Relaxed structures: SnZr3Se6Te2

In SnZr3Se6Te2 at 4.5 GPa, every Zr atom was replaced by Ti, Nb, Mo or Ta. Each began in the structure of SnZr3Se6Te2, and the atoms and the lattice relaxed at 4.5 GPa within its symmetry.

SnTi3Se6Te2 (P3m1), at 4.5 GPa, relaxed in r2SCAN+rVV10 (VASP):
{"group": "P3m1", "cell": {"a": 3.612, "c": 23.73}, "sites": [["Se", "1b", "1/3", "2/3", 0.0501], ["Se", "1b", "1/3", "2/3", 0.3212], ["Se", "1b", "1/3", "2/3", 0.5771], ["Se", "1b", "1/3", "2/3", 0.8138], ["Se", "1c", "2/3", "1/3", 0.6899], ["Se", "1c", "2/3", "1/3", 0.9258], ["Sn", "1a", 0, 0, 0.2523], ["Te", "1c", "2/3", "1/3", 0.17], ["Te", "1c", "2/3", "1/3", 0.4421], ["Ti", "1a", 0, 0, 0.518], ["Ti", "1a", 0, 0, 0.752], ["Ti", "1a", 0, 0, 0.9876]]}

SnTi3Se6Te2 (P3m1), at 4.5 GPa, relaxed in rev-vdW-DF2 (VASP):
{"group": "P3m1", "cell": {"a": 3.535, "c": 24.115}, "sites": [["Se", "1b", "1/3", "2/3", 0.0484], ["Se", "1b", "1/3", "2/3", 0.3284], ["Se", "1b", "1/3", "2/3", 0.58], ["Se", "1b", "1/3", "2/3", 0.8143], ["Se", "1c", "2/3", "1/3", 0.6883], ["Se", "1c", "2/3", "1/3", 0.9221], ["Sn", "1a", 0, 0, 0.2574], ["Te", "1c", "2/3", "1/3", 0.1629], ["Te", "1c", "2/3", "1/3", 0.4426], ["Ti", "1a", 0, 0, 0.5194], ["Ti", "1a", 0, 0, 0.7514], ["Ti", "1a", 0, 0, 0.9848]]}

SnNb3Se6Te2 (P3m1), at 4.5 GPa, relaxed in r2SCAN+rVV10 (VASP):
{"group": "P3m1", "cell": {"a": 3.529, "c": 24.707}, "sites": [["Nb", "1a", 0, 0, 0.5153], ["Nb", "1a", 0, 0, 0.7511], ["Nb", "1a", 0, 0, 0.9879], ["Se", "1b", "1/3", "2/3", 0.0536], ["Se", "1b", "1/3", "2/3", 0.3246], ["Se", "1b", "1/3", "2/3", 0.5794], ["Se", "1b", "1/3", "2/3", 0.8163], ["Se", "1c", "2/3", "1/3", 0.6858], ["Se", "1c", "2/3", "1/3", 0.9229], ["Sn", "1a", 0, 0, 0.2565], ["Te", "1c", "2/3", "1/3", 0.1681], ["Te", "1c", "2/3", "1/3", 0.4385]]}

SnNb3Se6Te2 (P3m1), at 4.5 GPa, relaxed in rev-vdW-DF2 (VASP):
{"group": "P3m1", "cell": {"a": 3.488, "c": 24.84}, "sites": [["Nb", "1a", 0, 0, 0.5159], ["Nb", "1a", 0, 0, 0.7507], ["Nb", "1a", 0, 0, 0.9864], ["Se", "1b", "1/3", "2/3", 0.0534], ["Se", "1b", "1/3", "2/3", 0.3293], ["Se", "1b", "1/3", "2/3", 0.5812], ["Se", "1b", "1/3", "2/3", 0.8171], ["Se", "1c", "2/3", "1/3", 0.6844], ["Se", "1c", "2/3", "1/3", 0.9203], ["Sn", "1a", 0, 0, 0.259], ["Te", "1c", "2/3", "1/3", 0.1641], ["Te", "1c", "2/3", "1/3", 0.4383]]}

SnMo3Se6Te2 (P3m1), at 4.5 GPa, relaxed in r2SCAN+rVV10 (VASP):
{"group": "P3m1", "cell": {"a": 3.426, "c": 24.96}, "sites": [["Mo", "1a", 0, 0, 0.5195], ["Mo", "1a", 0, 0, 0.7515], ["Mo", "1a", 0, 0, 0.9842], ["Se", "1b", "1/3", "2/3", 0.0488], ["Se", "1b", "1/3", "2/3", 0.326], ["Se", "1b", "1/3", "2/3", 0.5825], ["Se", "1b", "1/3", "2/3", 0.8157], ["Se", "1c", "2/3", "1/3", 0.6872], ["Se", "1c", "2/3", "1/3", 0.9201], ["Sn", "1a", 0, 0, 0.257], ["Te", "1c", "2/3", "1/3", 0.1637], ["Te", "1c", "2/3", "1/3", 0.4437]]}

SnMo3Se6Te2 (P3m1), at 4.5 GPa, relaxed in rev-vdW-DF2 (VASP):
{"group": "P3m1", "cell": {"a": 3.353, "c": 25.792}, "sites": [["Mo", "1a", 0, 0, 0.5234], ["Mo", "1a", 0, 0, 0.7512], ["Mo", "1a", 0, 0, 0.9805], ["Se", "1b", "1/3", "2/3", 0.0455], ["Se", "1b", "1/3", "2/3", 0.3344], ["Se", "1b", "1/3", "2/3", 0.5862], ["Se", "1b", "1/3", "2/3", 0.8156], ["Se", "1c", "2/3", "1/3", 0.687], ["Se", "1c", "2/3", "1/3", 0.9164], ["Sn", "1a", 0, 0, 0.2611], ["Te", "1c", "2/3", "1/3", 0.151], ["Te", "1c", "2/3", "1/3", 0.4478]]}

SnTa3Se6Te2 (P3m1), at 4.5 GPa, relaxed in r2SCAN+rVV10 (VASP):
{"group": "P3m1", "cell": {"a": 3.529, "c": 24.815}, "sites": [["Se", "1b", "1/3", "2/3", 0.0528], ["Se", "1b", "1/3", "2/3", 0.3249], ["Se", "1b", "1/3", "2/3", 0.5785], ["Se", "1b", "1/3", "2/3", 0.8154], ["Se", "1c", "2/3", "1/3", 0.6862], ["Se", "1c", "2/3", "1/3", 0.9234], ["Sn", "1a", 0, 0, 0.257], ["Ta", "1a", 0, 0, 0.5149], ["Ta", "1a", 0, 0, 0.7508], ["Ta", "1a", 0, 0, 0.9879], ["Te", "1c", "2/3", "1/3", 0.169], ["Te", "1c", "2/3", "1/3", 0.439]]}

SnTa3Se6Te2 (P3m1), at 4.5 GPa, relaxed in rev-vdW-DF2 (VASP):
{"group": "P3m1", "cell": {"a": 3.494, "c": 24.906}, "sites": [["Se", "1b", "1/3", "2/3", 0.0532], ["Se", "1b", "1/3", "2/3", 0.3292], ["Se", "1b", "1/3", "2/3", 0.5802], ["Se", "1b", "1/3", "2/3", 0.8163], ["Se", "1c", "2/3", "1/3", 0.6847], ["Se", "1c", "2/3", "1/3", 0.9212], ["Sn", "1a", 0, 0, 0.2592], ["Ta", "1a", 0, 0, 0.5153], ["Ta", "1a", 0, 0, 0.7505], ["Ta", "1a", 0, 0, 0.9868], ["Te", "1c", "2/3", "1/3", 0.1651], ["Te", "1c", "2/3", "1/3", 0.4383]]}
